Relaxed structures: Nb2Mn3Rh

In Nb2Mn3Rh, one Rh atom in 6 was replaced by Cu or Ru. All runs used one cell of 36 atoms, in which the atoms and the lattice relaxed.

Nb2Mn3Rh (P63/mmc), relaxed in r2SCAN+SOC:
{"group": "P6_3/mmc", "cell": {"a": 4.745, "c": 8.306}, "sites": [["Mn", "6h", 0.1761, 0.3523, 0.25], ["Nb", "4f", "1/3", "2/3", 0.5737], ["Rh", "2a", 0, 0, 0]]}

Nb2Mn3Rh (P63/mmc), relaxed in HSE12s (doubtful: it relaxed to a cell whose proportions differ from the given one's by over 8%):
{"group": "P6_3/mmc", "cell": {"a": 4.602, "c": 8.861}, "sites": [["Mn", "6h", 0.1701, 0.3403, 0.75], ["Nb", "4f", "1/3", "2/3", 0.0881], ["Rh", "2a", 0, 0, 0]]}

Cu substituting for Rh in Nb2Mn3Rh (P63/mmc), 1 in 6, relaxed in r2SCAN:
{"group": "P-31m", "cell": {"a": 8.215, "c": 8.266}, "sites": [["Cu", "1a", 0, 0, 0], ["Mn", "6k", 0, 0.1744, 0.2461], ["Mn", "12l", 0.1569, 0.4905, 0.2501], ["Nb", "6k", 0, 0.3316, 0.9275], ["Nb", "6k", 0, 0.3329, 0.5726], ["Rh", "1b", 0, 0, 0.5], ["Rh", "2c", "1/3", "2/3", 0], ["Rh", "2d", "1/3", "2/3", 0.5]]}

Cu substituting for Rh in Nb2Mn3Rh (P63/mmc), 1 in 6, relaxed in PBEsol:
{"group": "P-31m", "cell": {"a": 8.205, "c": 8.148}, "sites": [["Cu", "1a", 0, 0, 0], ["Mn", "6k", 0, 0.1749, 0.2464], ["Mn", "12l", 0.1564, 0.4899, 0.2501], ["Nb", "6k", 0, 0.3319, 0.9291], ["Nb", "6k", 0, 0.3328, 0.5703], ["Rh", "1b", 0, 0, 0.5], ["Rh", "2c", "1/3", "2/3", 0], ["Rh", "2d", "1/3", "2/3", 0.5]]}

Cu substituting for Rh in Nb2Mn3Rh (P63/mmc), 1 in 6, relaxed in r2SCAN+SOC:
{"group": "P-31m", "cell": {"a": 8.214, "c": 8.268}, "sites": [["Cu", "1a", 0, 0, 0], ["Mn", "6k", 0, 0.1743, 0.2461], ["Mn", "12l", 0.157, 0.4906, 0.2501], ["Nb", "6k", 0, 0.3317, 0.9274], ["Nb", "6k", 0, 0.333, 0.5728], ["Rh", "1b", 0, 0, 0.5], ["Rh", "2c", "1/3", "2/3", 0], ["Rh", "2d", "1/3", "2/3", 0.5]]}

Cu substituting for Rh in Nb2Mn3Rh (P63/mmc), 1 in 6, relaxed in HSE06:
{"group": "P-31m", "cell": {"a": 8.034, "c": 8.603}, "sites": [["Cu", "1a", 0, 0, 0], ["Mn", "6k", 0, 0.1713, 0.2455], ["Mn", "12l", 0.1607, 0.4942, 0.2493], ["Nb", "6k", 0, 0.3321, 0.9187], ["Nb", "6k", 0, 0.3337, 0.5841], ["Rh", "1b", 0, 0, 0.5], ["Rh", "2c", "1/3", "2/3", 0], ["Rh", "2d", "1/3", "2/3", 0.5]]}

Cu substituting for Rh in Nb2Mn3Rh (P63/mmc), 1 in 6, relaxed in HSE12s (doubtful: it relaxed to a cell whose proportions differ from the given one's by over 8%):
{"group": "P-31m", "cell": {"a": 7.977, "c": 8.808}, "sites": [["Cu", "1a", 0, 0, 0], ["Mn", "6k", 0, 0.1689, 0.2451], ["Mn", "12l", 0.1633, 0.4964, 0.2494], ["Nb", "6k", 0, 0.3333, 0.9138], ["Nb", "6k", 0, 0.3336, 0.5884], ["Rh", "1b", 0, 0, 0.5], ["Rh", "2c", "1/3", "2/3", 0], ["Rh", "2d", "1/3", "2/3", 0.5]]}

Ru substituting for Rh in Nb2Mn3Rh (P63/mmc), 1 in 6, relaxed in r2SCAN:
{"group": "P-31m", "cell": {"a": 8.23, "c": 8.283}, "sites": [["Mn", "6k", 0, 0.1764, 0.25], ["Mn", "12l", 0.1571, 0.4896, 0.25], ["Nb", "6k", 0, 0.333, 0.9273], ["Nb", "6k", 0, 0.3334, 0.5734], ["Rh", "1b", 0, 0, 0.5], ["Rh", "2c", "1/3", "2/3", 0], ["Rh", "2d", "1/3", "2/3", 0.5], ["Ru", "1a", 0, 0, 0]]}

Ru substituting for Rh in Nb2Mn3Rh (P63/mmc), 1 in 6, relaxed in PBEsol:
{"group": "P-31m", "cell": {"a": 8.223, "c": 8.161}, "sites": [["Mn", "6k", 0, 0.1768, 0.2498], ["Mn", "12l", 0.1565, 0.489, 0.25], ["Nb", "6k", 0, 0.3332, 0.9294], ["Nb", "6k", 0, 0.3335, 0.5712], ["Rh", "1b", 0, 0, 0.5], ["Rh", "2c", "1/3", "2/3", 0], ["Rh", "2d", "1/3", "2/3", 0.5], ["Ru", "1a", 0, 0, 0]]}

Ru substituting for Rh in Nb2Mn3Rh (P63/mmc), 1 in 6, relaxed in r2SCAN+SOC:
{"group": "P-31m", "cell": {"a": 8.229, "c": 8.286}, "sites": [["Mn", "6k", 0, 0.1763, 0.2499], ["Mn", "12l", 0.1572, 0.4896, 0.25], ["Nb", "6k", 0, 0.3331, 0.9271], ["Nb", "6k", 0, 0.3335, 0.5735], ["Rh", "1b", 0, 0, 0.5], ["Rh", "2c", "1/3", "2/3", 0], ["Rh", "2d", "1/3", "2/3", 0.5], ["Ru", "1a", 0, 0, 0]]}

Ru substituting for Rh in Nb2Mn3Rh (P63/mmc), 1 in 6, relaxed in HSE06:
{"group": "P-31m", "cell": {"a": 8.019, "c": 8.686}, "sites": [["Mn", "6k", 0, 0.1726, 0.2505], ["Mn", "12l", 0.1616, 0.4938, 0.25], ["Nb", "6k", 0, 0.3315, 0.9163], ["Nb", "6k", 0, 0.3331, 0.5838], ["Rh", "1b", 0, 0, 0.5], ["Rh", "2c", "1/3", "2/3", 0], ["Rh", "2d", "1/3", "2/3", 0.5], ["Ru", "1a", 0, 0, 0]]}

Ru substituting for Rh in Nb2Mn3Rh (P63/mmc), 1 in 6, relaxed in HSE12s (doubtful: it relaxed to a cell whose proportions differ from the given one's by over 8%):
{"group": "P-31m", "cell": {"a": 7.957, "c": 8.892}, "sites": [["Mn", "6k", 0, 0.1701, 0.2507], ["Mn", "12l", 0.1637, 0.4957, 0.2501], ["Nb", "6k", 0, 0.3312, 0.9126], ["Nb", "6k", 0, 0.3335, 0.588], ["Rh", "1b", 0, 0, 0.5], ["Rh", "2c", "1/3", "2/3", 0], ["Rh", "2d", "1/3", "2/3", 0.5], ["Ru", "1a", 0, 0, 0]]}
